Relaxed structures: RbPS3

Films of RbPS3 with (110) faces were cut to different thicknesses. Each has the bulk's composition, and bare surfaces. The in-plane lattice was held at the bulk's, and all atoms relaxed.

RbPS3 (Immm), relaxed in HSE06:
{"group": "Immm", "cell": {"a": 7.119, "b": 8.918, "c": 9.426}, "sites": [["P", "4i", 0, 0, 0.3435], ["Rb", "4g", 0, 0.2553, 0], ["S", "4h", 0, 0.1736, 0.5], ["S", "8m", 0.2372, 0, 0.2359]]}

RbPS3 (Immm), relaxed in r2SCAN+D3(BJ):
{"group": "Immm", "cell": {"a": 6.936, "b": 8.344, "c": 9.232}, "sites": [["P", "4i", 0, 0, 0.3402], ["Rb", "4g", 0, 0.2626, 0], ["S", "4h", 0, 0.1871, 0.5], ["S", "8m", 0.2441, 0, 0.2307]]}

The (110) surface of RbPS3 (Immm), 5.4 Å film, relaxed in HSE06:
10
Lattice="7.3987 -0.0757 0 -1.3215 7.2801 0 0 0 15.7812" pbc="T T F"
S 3.318 0.489 6.601
S 6.154 3.851 6.601
Rb 2.458 4.092 6.648
S 7.38 -0.06 6.886
P 1.828 0.394 7.891
P 5.997 5.336 7.891
S 0.446 5.789 8.895
Rb 5.368 1.637 9.133
S 1.672 1.878 9.18
S 4.508 5.24 9.18

The (110) surface of RbPS3 (Immm), 5.4 Å film, relaxed in PBEsol:
10
Lattice="7.1571 -0.0001 0 -1.2062 7.0547 0 0 0 15.7812" pbc="T T F"
S 3.293 0.517 6.601
S 5.996 3.721 6.601
Rb 2.425 3.992 6.604
S 7.091 0.056 6.878
P 1.793 0.424 7.891
P 5.835 5.216 7.891
S 0.537 5.584 8.903
Rb 5.203 1.648 9.177
S 1.632 1.919 9.181
S 4.334 5.123 9.181

The (110) surface of RbPS3 (Immm), 5.4 Å film, relaxed in r2SCAN:
10
Lattice="7.2652 -0.0184 0 -1.2425 7.1582 0 0 0 15.7812" pbc="T T F"
S 3.304 0.51 6.601
S 6.077 3.797 6.601
Rb 2.449 4.044 6.593
S 7.216 0.023 6.883
P 1.812 0.417 7.891
P 5.917 5.284 7.891
S 0.513 5.678 8.899
Rb 5.28 1.657 9.188
S 1.652 1.904 9.181
S 4.425 5.191 9.181

The (110) surface of RbPS3 (Immm), 5.4 Å film, relaxed in r2SCAN+D3(BJ):
10
Lattice="7.124 0.0291 0 -1.1719 7.027 0 0 0 15.7812" pbc="T T F"
Rb 2.434 3.985 6.536
S 3.277 0.529 6.598
S 5.983 3.737 6.598
S 7.05 0.091 6.886
P 1.787 0.431 7.891
P 5.828 5.221 7.891
S 0.565 5.561 8.895
Rb 5.182 1.667 9.246
S 1.632 1.916 9.183
S 4.338 5.124 9.183

The (110) surface of RbPS3 (Immm), 10.7 Å film, relaxed in HSE06:
20
Lattice="7.3987 -0.0757 0 -1.3215 7.2801 0 0 0 21.1406" pbc="T T F"
S 3.312 0.567 6.521
S 6.077 3.844 6.521
Rb 2.47 4.082 6.574
S 7.375 -0.056 6.747
P 1.803 0.41 7.775
P 5.977 5.358 7.775
S 0.454 5.782 8.747
S 1.58 1.851 9.107
S 4.519 5.335 9.107
Rb 5.253 1.734 9.229
Rb -0.913 6.936 11.911
S -0.178 3.335 12.034
S 2.76 6.818 12.034
S 3.886 2.888 12.394
P 3.858 0.98 13.365
P 5.762 3.236 13.365
S 5.685 1.37 14.394
S 2.349 0.823 14.62
Rb 1.87 4.588 14.566
S 5.662 4.75 14.62

The (110) surface of RbPS3 (Immm), 10.7 Å film, relaxed in PBEsol:
20
Lattice="7.1571 -0.0001 0 -1.2062 7.0547 0 0 0 21.1406" pbc="T T F"
S 3.306 0.549 6.603
S 5.966 3.704 6.603
Rb 2.444 3.976 6.619
S 7.105 0.044 6.853
P 1.797 0.416 7.873
P 5.844 5.213 7.873
S 0.564 5.562 8.872
S 1.585 1.876 9.199
S 4.369 5.176 9.199
Rb 5.123 1.715 9.292
Rb -0.838 6.744 11.849
S -0.084 3.284 11.941
S 2.7 6.584 11.941
S 3.721 2.898 12.269
P 3.694 0.989 13.267
P 5.598 3.246 13.267
S 5.544 1.361 14.288
S 2.185 0.856 14.538
Rb 1.841 4.484 14.522
S 5.475 4.756 14.538

The (110) surface of RbPS3 (Immm), 10.7 Å film, relaxed in r2SCAN:
20
Lattice="7.2652 -0.0184 0 -1.2425 7.1582 0 0 0 21.1406" pbc="T T F"
S 3.319 0.542 6.562
S 6.048 3.777 6.562
Rb 2.469 4.028 6.564
S 7.23 0.011 6.813
P 1.815 0.409 7.83
P 5.925 5.281 7.83
S 0.539 5.655 8.822
S 1.605 1.862 9.154
S 4.458 5.243 9.154
Rb 5.197 1.726 9.272
Rb -0.869 6.843 11.868
S -0.13 3.326 11.987
S 2.723 6.707 11.987
S 3.789 2.914 12.318
P 3.755 1.002 13.311
P 5.668 3.27 13.311
S 5.605 1.382 14.328
S 2.252 0.869 14.579
Rb 1.859 4.542 14.577
S 5.545 4.774 14.579

The (110) surface of RbPS3 (Immm), 10.7 Å film, relaxed in r2SCAN+D3(BJ):
20
Lattice="7.124 0.0291 0 -1.1719 7.027 0 0 0 21.1406" pbc="T T F"
Rb 2.472 3.953 6.549
S 3.317 0.523 6.595
S 5.995 3.698 6.595
S 7.09 0.058 6.86
P 1.819 0.4 7.87
P 5.864 5.196 7.87
S 0.613 5.522 8.87
S 1.618 1.86 9.186
S 4.391 5.147 9.186
Rb 5.128 1.713 9.313
Rb -0.828 6.737 11.828
S -0.092 3.303 11.954
S 2.681 6.59 11.954
S 3.687 2.928 12.271
P 3.652 1.023 13.27
P 5.559 3.284 13.27
S 5.505 1.394 14.28
S 2.154 0.9 14.545
S 5.428 4.781 14.545
Rb 1.827 4.497 14.591

The (110) surface of RbPS3 (Immm), 16.1 Å film, relaxed in HSE06:
30
Lattice="7.3987 -0.0757 0 -1.3215 7.2801 0 0 0 26.5" pbc="T T F"
S 3.326 0.556 6.47
S 6.09 3.833 6.47
Rb 2.477 4.076 6.523
S 7.389 -0.068 6.685
P 1.812 0.401 7.72
P 5.988 5.35 7.72
S 0.462 5.776 8.695
S 1.582 1.844 9.049
S 4.526 5.334 9.049
Rb 5.262 1.727 9.158
Rb -0.921 6.943 11.841
S -0.187 3.415 11.946
S 2.679 6.814 11.946
S 3.872 2.899 12.268
P 3.837 1.001 13.25
P 5.737 3.254 13.25
S 5.702 1.355 14.232
S 2.363 0.915 14.554
S 5.574 4.721 14.554
Rb 1.776 4.668 14.659
Rb 4.313 2.527 17.342
S 0.594 2.486 17.451
S 3.727 6.2 17.451
S 0.392 5.835 17.805
P 0.363 3.929 18.78
P 2.265 6.184 18.78
S 2.185 4.322 19.815
Rb 7.097 0.179 19.977
S 3.485 0.422 20.03
S 6.249 3.698 20.03

The (110) surface of RbPS3 (Immm), 16.1 Å film, relaxed in PBEsol:
30
Lattice="7.1571 -0.0001 0 -1.2062 7.0547 0 0 0 26.5" pbc="T T F"
S 3.305 0.554 6.603
S 5.961 3.704 6.603
Rb 2.443 3.976 6.62
S 7.105 0.044 6.849
P 1.795 0.417 7.873
P 5.842 5.215 7.873
S 0.564 5.562 8.869
S 1.578 1.874 9.201
S 4.37 5.183 9.201
Rb 5.122 1.717 9.29
S -0.078 3.323 11.934
S 2.663 6.572 11.934
Rb -0.832 6.739 11.855
S 3.724 2.896 12.259
P 3.702 0.986 13.25
P 5.603 3.239 13.25
S 5.581 1.33 14.24
S 2.226 0.903 14.566
Rb 1.774 4.541 14.645
S 5.436 4.708 14.566
Rb 4.183 2.508 17.21
S 0.569 2.351 17.299
S 3.729 6.097 17.299
S 0.378 5.718 17.631
P 0.353 3.808 18.627
P 2.257 6.065 18.627
S 2.2 4.181 19.651
Rb 6.862 0.249 19.88
S 3.344 0.521 19.897
S 6 3.671 19.897

The (110) surface of RbPS3 (Immm), 16.1 Å film, relaxed in r2SCAN:
30
Lattice="7.2652 -0.0184 0 -1.2425 7.1582 0 0 0 26.5" pbc="T T F"
S 3.328 0.537 6.528
S 6.054 3.769 6.528
Rb 2.476 4.022 6.531
S 7.24 0.003 6.773
P 1.823 0.403 7.794
P 5.933 5.275 7.794
S 0.547 5.649 8.786
S 1.608 1.855 9.118
S 4.466 5.242 9.118
Rb 5.204 1.721 9.233
Rb -0.861 6.837 11.835
S -0.12 3.363 11.94
S 2.688 6.691 11.94
S 3.794 2.91 12.262
P 3.763 0.999 13.25
P 5.672 3.263 13.25
S 5.641 1.352 14.238
S 2.29 0.917 14.56
S 5.505 4.728 14.56
Rb 1.789 4.601 14.665
Rb 4.231 2.541 17.267
S 0.561 2.425 17.382
S 3.727 6.178 17.382
S 0.38 5.79 17.714
P 0.347 3.877 18.706
P 2.259 6.144 18.706
S 2.195 4.259 19.727
Rb 6.959 0.24 19.969
S 3.38 0.493 19.972
S 6.107 3.725 19.972

The (110) surface of RbPS3 (Immm), 16.1 Å film, relaxed in r2SCAN+D3(BJ):
30
Lattice="7.124 0.0291 0 -1.1719 7.027 0 0 0 26.5" pbc="T T F"
S 3.351 0.496 6.608
S 6.028 3.669 6.608
Rb 2.506 3.925 6.565
S -1.171 7.026 6.871
P 1.853 0.371 7.883
P 5.898 5.167 7.883
S 0.646 5.493 8.882
S 1.65 1.83 9.199
S 4.426 5.121 9.199
Rb 5.162 1.684 9.318
Rb -0.796 6.71 11.841
S -0.054 3.3 11.947
S 2.69 6.554 11.947
S 3.72 2.9 12.255
P 3.688 0.997 13.25
P 5.591 3.253 13.25
S 5.559 1.349 14.245
S 2.21 0.92 14.553
S 5.417 4.723 14.553
Rb 1.779 4.537 14.659
Rb 4.117 2.566 17.182
S 0.505 2.391 17.301
S 3.681 6.155 17.301
S 0.337 5.754 17.618
P 0.303 3.849 18.617
P 2.209 6.109 18.617
S 2.154 4.221 19.629
Rb 6.774 0.325 19.935
S 3.251 0.58 19.892
S 5.928 3.754 19.892

The (110) surface of RbPS3 (Immm), 21.4 Å film, relaxed in HSE06:
40
Lattice="7.3987 -0.0757 0 -1.3215 7.2801 0 0 0 31.8593" pbc="T T F"
S 3.317 0.56 6.413
S 6.084 3.841 6.413
Rb 2.472 4.08 6.465
S 7.381 -0.061 6.639
P 1.808 0.405 7.668
P 5.983 5.354 7.668
S 0.458 5.779 8.642
S 1.584 1.847 8.999
S 4.524 5.332 8.999
Rb 5.256 1.732 9.103
Rb -0.925 6.946 11.782
S -0.192 3.426 11.886
S 2.667 6.816 11.886
S 3.869 2.901 12.203
P 3.832 1.005 13.189
P 5.732 3.258 13.189
S 5.7 1.357 14.165
S 2.361 0.926 14.496
S 5.562 4.721 14.496
Rb 1.773 4.67 14.586
Rb 4.316 2.525 17.273
S 0.526 2.473 17.363
S 3.728 6.269 17.363
S 0.389 5.837 17.695
P 0.357 3.936 18.671
P 2.257 6.19 18.671
S 2.219 4.293 19.656
S 3.421 0.379 19.973
S 6.281 3.768 19.973
Rb 7.014 0.249 20.077
Rb 0.833 5.463 22.757
S 1.565 1.862 22.861
S 4.505 5.348 22.861
S 5.63 1.416 23.218
P 0.106 1.841 24.191
P 4.28 6.79 24.191
S -1.293 7.256 25.221
Rb 3.616 3.115 25.395
S 0.005 3.354 25.446
S 2.772 6.635 25.446

The (110) surface of RbPS3 (Immm), 21.4 Å film, relaxed in PBEsol:
40
Lattice="7.1571 -0.0001 0 -1.2062 7.0547 0 0 0 31.8593" pbc="T T F"
S 3.279 0.578 6.591
S 5.933 3.725 6.591
Rb 2.418 3.998 6.609
S 7.079 0.066 6.835
P 1.768 0.439 7.859
P 5.816 5.237 7.859
S 0.539 5.583 8.853
S 1.55 1.894 9.189
S 4.345 5.207 9.189
Rb 5.1 1.735 9.279
S -0.085 3.332 11.931
S 2.652 6.577 11.931
Rb -0.842 6.748 11.851
S 3.718 2.901 12.258
P 3.697 0.991 13.248
P 5.597 3.244 13.248
S 5.578 1.332 14.233
S 2.225 0.91 14.569
Rb 1.768 4.546 14.641
S 5.429 4.708 14.569
Rb 4.194 2.499 17.218
S 0.533 2.337 17.29
S 3.737 6.135 17.29
S 0.384 5.713 17.626
P 0.365 3.801 18.611
P 2.265 6.054 18.611
S 2.244 4.145 19.601
S 3.31 0.468 19.928
S 6.047 3.713 19.928
Rb 6.804 0.298 20.009
Rb 0.862 5.31 22.58
S 1.617 1.838 22.67
S 4.411 5.151 22.67
S 5.423 1.463 23.006
P 0.146 1.808 24
P 4.193 6.606 24
S -1.117 6.98 25.025
Rb 3.544 3.048 25.25
S 0.028 3.32 25.268
S 2.683 6.467 25.268

The (110) surface of RbPS3 (Immm), 21.4 Å film, relaxed in r2SCAN:
40
Lattice="7.2652 -0.0184 0 -1.2425 7.1582 0 0 0 31.8593" pbc="T T F"
S 3.318 0.546 6.474
S 6.044 3.778 6.474
Rb 2.468 4.028 6.477
S 7.231 0.011 6.72
P 1.814 0.41 7.74
P 5.924 5.283 7.74
S 0.539 5.656 8.731
S 1.6 1.861 9.066
S 4.458 5.249 9.066
Rb 5.197 1.726 9.182
Rb -0.862 6.837 11.789
S -0.12 3.366 11.895
S 2.685 6.691 11.895
S 3.795 2.909 12.218
P 3.763 0.998 13.206
P 5.673 3.262 13.206
S 5.643 1.35 14.19
S 2.293 0.918 14.519
S 5.504 4.724 14.519
Rb 1.79 4.6 14.62
Rb 4.244 2.53 17.239
S 0.529 2.406 17.34
S 3.74 6.212 17.34
S 0.391 5.781 17.669
P 0.361 3.868 18.654
P 2.271 6.132 18.654
S 2.239 4.221 19.642
S 3.349 0.439 19.964
S 6.154 3.765 19.964
Rb 6.896 0.293 20.07
Rb 0.837 5.404 22.677
S 1.576 1.882 22.793
S 4.434 5.269 22.793
S 5.495 1.475 23.128
P 0.11 1.847 24.119
P 4.22 6.72 24.119
S -1.197 7.119 25.139
Rb 3.566 3.102 25.383
S -0.01 3.353 25.386
S 2.716 6.585 25.386

The (110) surface of RbPS3 (Immm), 21.4 Å film, relaxed in r2SCAN+D3(BJ):
40
Lattice="7.124 0.0291 0 -1.1719 7.027 0 0 0 31.8593" pbc="T T F"
S 3.372 0.478 6.62
S 6.049 3.651 6.62
Rb 2.526 3.907 6.578
S -1.15 7.008 6.883
P 1.874 0.354 7.896
P 5.919 5.149 7.896
S 0.668 5.475 8.896
S 1.672 1.812 9.212
S 4.447 5.103 9.212
Rb 5.186 1.664 9.33
Rb -0.77 6.688 11.856
S -0.026 3.278 11.958
S 2.716 6.529 11.958
S 3.749 2.876 12.266
P 3.717 0.972 13.262
P 5.62 3.228 13.262
S 5.589 1.324 14.255
S 2.241 0.897 14.567
S 5.446 4.696 14.567
Rb 1.811 4.511 14.665
Rb 4.152 2.536 17.194
S 0.517 2.351 17.293
S 3.722 6.15 17.293
S 0.374 5.723 17.604
P 0.343 3.818 18.598
P 2.246 6.075 18.598
S 2.214 4.171 19.594
S 3.247 0.517 19.901
S 5.989 3.769 19.901
Rb 6.733 0.359 20.003
Rb 0.777 5.383 22.529
S 1.516 1.944 22.647
S 4.291 5.235 22.647
S 5.295 1.571 22.963
P 0.044 1.898 23.964
P 4.089 6.693 23.964
S 7.113 0.039 24.976
S -0.086 3.396 25.239
S 2.591 6.569 25.239
Rb 3.437 3.14 25.281
